Cubic Cs2CaMgF6 from first principles

This crystal was built from Rb2CaMgF6 (Fm-3m) by replacing Rb by Cs.

Method
r2SCAN: meta-GGA DFT (our DFT code), gave the structure
HSE06: hybrid DFT (VASP), at the r2SCAN geometry
PBEsol: plane-wave DFT (our DFT code), relaxed for itself
PET-MAD-S 1.6: machine-learned potential, relaxed for itself

Computing times, on virtual CPUs of a shared AMD EPYC server
Method | k-points | One run
r2SCAN (our DFT code) | 6×6×6 | 20 s on 1 CPU
PBEsol (our DFT code) | 6×6×6 | 16 s on 1 CPU
r2SCAN+D3(BJ) (our DFT code) | 6×6×6 | 19 s on 1 CPU
MVS (VASP) | 6×6×6 | not given
PBE0-1/3 (VASP) | 3×3×3 | not given
HSE06 (VASP) | 3×3×3 | not given
HSE06+BSE (VASP) | 4×4×4 | not given
PET-MAD-S 1.6 | n/a | under 1 s on 1 CPU
One run is the wall time to compute the 10-atom cell from scratch, at fixed geometry with those k-points, plus any analysis of its bands, orbitals and charges, which differs between methods. The time of a method with +BSE in its name includes its semilocal bands and screening, but not the run whose gap it borrows.

Structure
The crystal is cubic (Fm-3m). Its primitive cell in extended XYZ format, in Å:
10
Lattice="0 4.3379 4.3379 4.3379 0 4.3379 4.3379 4.3379 0" pbc="T T T"
F 2.294 4.338 4.338
F 6.381 4.338 4.338
F 4.338 2.294 4.338
F 4.338 6.381 4.338
F 4.338 4.338 2.294
F 4.338 4.338 6.381
Mg 4.338 4.338 4.338
Ca 0 0 0
Cs 2.169 2.169 2.169
Cs 6.507 6.507 6.507

Ca has 6 F at 2.29 Å; Mg has 6 F at 2.04 Å.

Properties
Property | r2SCAN | HSE06 | PBEsol | PET-MAD-S 1.6
Band gap (eV) | 8.35 | 9.48 | 7.31 | n/a
Formation energy (eV/atom) | −3.623 | n/a | −3.367 | −3.643
Volume per atom (Å³) | 16.33 | n/a | 16.13 | 16.33
Mean static permittivity | 6.7 | n/a | 7.6 | n/a
Bulk modulus (GPa) | n/a | n/a | 61 | 64
Harmonic-mean electron mass (m_e) | 0.437 | n/a | 0.426 | n/a
Mean electronic permittivity | 2.33 | n/a | 2.47 | n/a
Shear modulus (GPa) | n/a | n/a | 35 | 37

In r2SCAN the gap is direct; the valence edge is mainly F p; the conduction edge is mainly Cs s and F s. Excitons were added by the Bethe-Salpeter equation (HSE06+BSE, in VASP), on PBEsol bands moved rigidly to the gap of HSE06. In tests, such excitons' binding energies lay up to 35% above those of published calculations. The ions are held still. In a polar crystal their screening weakens the real binding, at times severalfold if it is well under 1 eV. The equation's k-mesh and limited bands can put its refractive index 5% off, or 10% near the absorption edge. HSE06's gap is often 1 to 3 eV too narrow in a wide-gap crystal, and about 1 eV in a thin film, which puts the excitons too low by as much, and an index up to 15% too high. In HSE06+BSE, the lowest direct exciton's binding energy is 1.23 eV, the lowest bright exciton's energy is 8.29 eV and the mean refractive index at 589 nm is 1.60. The binding energy counts from the smallest direct gap, and that exciton is dark or weak.

Stability
At 0 K, r2SCAN finds no imaginary vibration at the zone centre.